Relaxed structures from a DFT study of Cl on As's site in GaAs (F-43m)

They can include metastable forms and reference structures, such as a clean host or a free molecule. Learned potentials proposed many of the starting structures, and made any amorphous part.

A periodic cell (As26ClGa27, charge -1, net moment 1 μB), relaxed in DD-RSH-CAM:
54
Lattice="-8.502 0 8.502 0 8.502 8.502 -8.502 8.502 0" pbc="T T T"
Ga -6.138 8.46 2.368
Ga -0.205 3.153 3.055
As -7.128 7.064 4.208
As -4.249 4.254 4.251
As -9.912 9.896 4.257
Ga -5.66 5.738 5.614
Ga -5.638 11.216 5.585
Ga -8.484 8.457 5.676
Ga -11.331 11.336 5.672
As -7.111 4.311 6.99
As -9.933 7.053 7.073
As -4.217 7.114 7.06
As -12.746 9.896 7.091
As -7.085 9.899 7.086
As -9.91 12.758 7.095
Ga -5.447 3.153 8.297
Ga -8.491 5.668 8.51
Ga -2.746 5.762 8.5
Ga -11.329 8.459 8.522
Ga -5.651 8.483 8.495
Ga -2.746 11.21 8.469
Ga -8.494 11.328 8.51
Ga -16.51 8.518 8.988
As -10.011 4.312 9.891
As -12.795 7.068 9.881
As -7.077 7.079 9.927
As -9.917 9.9 9.92
As -4.24 9.9 9.928
As -12.622 12.845 9.94
As -7.08 12.752 9.923
As -9.842 15.597 9.957
Cl -15.403 11.12 10.101
Ga -11.387 5.739 11.344
Ga -5.667 11.328 11.335
Ga -14.166 14.164 11.341
Ga -11.327 16.961 11.323
Ga -8.507 8.483 11.353
Ga -11.42 11.217 11.365
Ga -8.568 14.076 11.4
As -12.947 9.715 12.558
As -9.942 7.114 12.787
As -7.072 9.899 12.763
As -9.95 12.605 12.79
As -12.728 15.558 12.775
As -15.566 12.843 12.885
Ga -11.338 8.649 14.166
Ga -11.332 14.081 14.173
Ga -14.179 16.96 14.176
Ga -8.503 5.76 14.258
Ga -8.533 11.211 14.256
As -12.715 12.605 15.556
As -15.543 15.592 15.66
As -9.715 9.709 15.788
Ga -14.102 14.075 16.94

A periodic cell (As26ClGa27, charge -2), relaxed in DD-RSH-CAM:
54
Lattice="-8.502 0 8.502 0 8.502 8.502 -8.502 8.502 0" pbc="T T T"
Ga -0.233 3.081 3.081
As -7.088 7.087 4.19
As -4.247 4.246 4.253
As -9.934 9.839 4.287
Ga -5.673 5.733 5.611
Ga -5.641 11.208 5.591
Ga -8.471 8.406 5.688
Ga -11.328 11.325 5.675
As -7.087 4.265 6.975
As -4.207 7.108 7.042
As -9.915 6.996 7.091
As -12.716 9.838 7.07
As -7.088 9.877 7.094
As -9.909 12.756 7.096
Ga -5.423 3.078 8.27
Ga -8.479 5.587 8.523
Ga -2.734 5.775 8.51
Ga -11.316 8.408 8.537
Ga -5.65 8.447 8.492
Ga -2.754 11.188 8.459
Ga -8.492 11.321 8.513
Ga -16.494 8.742 8.996
As -10.027 4.268 9.914
As -7.08 7.038 9.925
As -12.816 7.094 9.922
As -9.91 9.878 9.92
As -4.249 9.875 9.93
As -12.611 12.815 9.911
As -7.079 12.755 9.924
As -9.806 15.639 9.918
Cl -15.451 11.35 10.056
Ga -14.632 8.634 10.883
Ga -11.391 5.736 11.331
Ga -5.669 11.318 11.333
Ga -14.178 14.096 11.329
Ga -11.333 16.916 11.312
Ga -8.51 8.448 11.356
Ga -11.415 11.208 11.365
Ga -8.561 14.114 11.391
As -12.96 9.712 12.548
As -9.961 7.109 12.799
As -7.069 9.874 12.755
As -9.934 12.606 12.772
As -12.741 15.508 12.759
As -15.596 12.813 12.897
Ga -11.351 8.713 14.156
Ga -8.541 11.189 14.247
Ga -11.332 14.053 14.173
Ga -14.187 16.914 14.17
Ga -16.996 14.275 14.27
As -12.733 12.606 15.571
As -15.58 15.631 15.693
As -9.724 9.685 15.779
Ga -14.11 14.114 16.949

A periodic cell (As26ClGa27, charge -4), relaxed in DD-RSH-CAM:
54
Lattice="-8.502 0 8.502 0 8.502 8.502 -8.502 8.502 0" pbc="T T T"
Ga -8.392 8.723 0.648
Ga -6.334 8.724 2.742
Ga -5.674 2.855 2.851
As -9.713 9.884 4.03
As -4.222 4.307 4.222
As -7.186 6.995 4.347
Ga -2.551 2.875 5.376
Ga -5.694 5.671 5.678
Ga -8.614 8.44 5.702
Ga -14.197 8.493 5.761
As -12.436 9.96 6.774
As -9.888 12.816 7.039
As -7.126 4.262 7.094
As -4.256 7.121 7.072
As -7.134 9.916 7.063
As -9.975 7.018 7.173
Ga -5.186 3.166 8.024
Ga -2.847 5.68 8.503
Ga -14.182 5.757 8.519
Ga -11.436 8.48 8.542
Ga -5.687 8.53 8.506
Ga -8.53 11.357 8.496
Ga -11.248 2.874 8.565
Ga -8.566 5.588 8.627
Cl -14.472 9.813 8.858
As -7.102 7.094 9.937
As -9.947 9.912 9.923
As -12.743 12.776 9.948
As -7.12 12.782 9.944
As -12.929 7.232 10.046
As -4.243 9.915 9.955
As -10.019 15.509 9.993
As -9.814 4.14 10.13
Ga -16.455 10.719 10.787
Ga -11.367 5.739 11.197
Ga -8.55 8.484 11.383
Ga -11.453 11.218 11.389
Ga -14.278 14.102 11.397
Ga -8.613 14.101 11.429
Ga -11.378 16.945 11.429
As -15.779 12.663 12.65
As -12.948 9.789 12.704
As -9.965 7.073 12.795
As -7.091 9.914 12.782
As -9.995 12.624 12.828
As -12.829 15.527 12.812
Ga -14.232 11.383 14.085
Ga -11.334 8.633 14.161
Ga -11.4 14.095 14.238
Ga -16.861 14.256 14.198
Ga -8.559 11.22 14.289
As -12.82 12.69 15.661
As -9.869 9.782 15.78
As -15.692 15.745 15.759

A periodic cell (As26ClGa27, charge -3, net moment 1 μB), relaxed in DD-RSH-CAM:
54
Lattice="-8.502 0 8.502 0 8.502 8.502 -8.502 8.502 0" pbc="T T T"
Ga -8.594 8.84 0.459
Ga -8.091 10.461 2.415
Ga -5.674 2.851 2.836
Ga -6.131 8.85 2.921
As -9.807 9.826 4.127
As -4.22 4.298 4.204
As -7.148 7.046 4.324
Ga -2.599 2.891 5.426
Ga -5.678 5.673 5.65
Ga -8.594 8.422 5.741
Ga -14.218 8.492 5.756
As -12.468 9.944 6.804
As -9.874 12.8 7.045
As -7.107 4.269 7.073
As -4.259 7.094 7.083
As -7.113 9.917 7.067
As -9.968 7.007 7.198
Ga -5.234 3.107 8.07
Ga -2.828 5.668 8.496
Ga -14.208 5.821 8.544
Ga -5.685 8.519 8.509
Ga -8.509 11.351 8.499
Ga -11.298 2.916 8.555
Ga -8.556 5.56 8.625
Ga -11.422 8.486 8.555
Cl -14.56 9.723 8.876
As -7.093 7.069 9.93
As -9.926 9.912 9.922
As -4.245 9.915 9.941
As -12.736 12.769 9.94
As -7.106 12.791 9.933
As -10.006 15.543 9.968
As -9.774 4.067 10.117
As -12.901 7.244 10.082
Ga -11.334 5.696 11.187
Ga -8.529 8.476 11.365
Ga -11.377 11.278 11.372
Ga -14.283 14.069 11.393
Ga -8.563 14.156 11.388
Ga -11.418 16.923 11.418
As -15.772 12.582 12.614
As -9.932 7.039 12.766
As -12.813 9.897 12.793
As -7.087 9.914 12.764
As -9.962 12.712 12.802
As -12.861 15.514 12.809
Ga -14.217 11.423 14.134
Ga -11.323 8.521 14.156
Ga -8.535 11.278 14.218
Ga -11.398 14.131 14.236
Ga -16.856 14.202 14.168
As -9.959 9.894 15.649
As -12.838 12.771 15.68
As -15.742 15.747 15.737

A periodic cell (As26ClGa27, charge +1, net moment 1 μB), relaxed in HSE06:
54
Lattice="-8.502 0 8.502 0 8.502 8.502 -8.502 8.502 0" pbc="T T T"
Ga -0.114 2.932 2.949
Ga -5.56 8.386 2.959
As -4.258 4.258 4.237
As -7.115 7.076 4.26
As -9.938 9.913 4.253
Ga -2.835 2.851 5.654
Ga -5.661 5.672 5.659
Ga -8.512 8.518 5.677
Ga -2.839 8.499 5.659
Ga -5.685 11.35 5.683
As -7.101 4.271 7.065
As -9.932 7.095 7.077
As -4.253 7.095 7.079
As -12.746 9.93 7.053
As -7.091 9.926 7.082
As -9.92 12.765 7.076
Ga -5.578 2.917 8.393
Ga -0.15 8.371 8.354
Ga -8.505 5.691 8.49
Ga -2.833 5.675 8.485
Ga -11.334 8.529 8.485
Ga -5.677 8.506 8.489
Ga -8.515 11.342 8.486
Ga -2.863 11.352 8.508
Ga -5.686 14.161 8.506
As -9.928 4.268 9.897
As -12.754 7.093 9.887
As -7.094 7.1 9.906
As -9.923 9.929 9.907
As -4.269 9.927 9.905
As -7.094 12.746 9.906
As -12.754 12.772 9.915
As -9.934 15.586 9.94
Cl -15.636 9.827 10.05
Ga -11.344 5.678 11.334
Ga -5.676 5.695 11.315
Ga -8.512 8.51 11.32
Ga -2.862 8.526 11.324
Ga -5.673 11.345 11.327
Ga -11.329 11.352 11.308
Ga -8.496 14.156 11.318
As -9.921 7.098 12.743
As -7.096 9.929 12.73
As -9.928 12.77 12.741
As -12.76 15.6 12.743
As -12.746 9.965 12.758
As -15.572 12.775 12.752
Ga -5.671 8.532 14.138
Ga -8.492 11.355 14.136
Ga -8.512 5.679 14.163
Ga -11.343 14.187 14.157
As -9.937 9.973 15.562
As -12.758 12.777 15.581
As -15.564 15.595 15.569

A periodic cell (As26ClGa27, charge +1, net moment 1 μB), relaxed in DD-RSH-CAM:
54
Lattice="-8.502 0 8.502 0 8.502 8.502 -8.502 8.502 0" pbc="T T T"
Ga -5.654 2.828 2.826
Ga -0.087 2.907 2.939
Ga -5.554 8.38 2.948
As -4.24 4.244 4.24
As -7.098 7.061 4.259
As -9.92 9.898 4.252
Ga -5.645 5.655 5.661
Ga -8.496 8.501 5.676
Ga -2.822 8.482 5.66
Ga -11.322 11.336 5.656
Ga -5.667 11.334 5.682
As -7.089 4.252 7.067
As -9.916 7.08 7.077
As -4.235 7.076 7.079
As -12.734 9.911 7.058
As -7.075 9.91 7.083
As -9.906 12.75 7.076
Ga -5.566 2.9 8.397
Ga -0.126 8.363 8.36
Ga -8.491 5.675 8.491
Ga -11.318 8.51 8.486
Ga -5.659 8.488 8.487
Ga -8.499 11.326 8.485
Ga -2.847 11.337 8.508
Ga -5.668 14.144 8.506
Ga -11.319 14.16 8.487
As -9.91 4.248 9.897
As -12.74 7.078 9.888
As -7.078 7.084 9.906
As -9.906 9.912 9.908
As -4.254 9.911 9.905
As -7.078 12.73 9.907
As -12.739 12.755 9.919
As -9.915 15.572 9.942
Cl -15.601 9.802 10.029
Ga -11.327 5.661 11.332
Ga -5.661 5.678 11.316
Ga -8.498 8.491 11.322
Ga -2.845 8.51 11.324
Ga -11.312 11.335 11.31
Ga -8.48 14.139 11.32
As -9.907 7.079 12.746
As -7.08 9.913 12.728
As -9.913 12.755 12.742
As -12.745 15.586 12.742
As -12.731 9.948 12.758
As -15.555 12.758 12.752
Ga -5.657 8.515 14.137
Ga -8.477 11.339 14.134
Ga -16.998 14.164 14.163
Ga -11.329 14.173 14.156
As -9.921 9.959 15.564
As -12.742 12.761 15.581
As -15.546 15.58 15.571
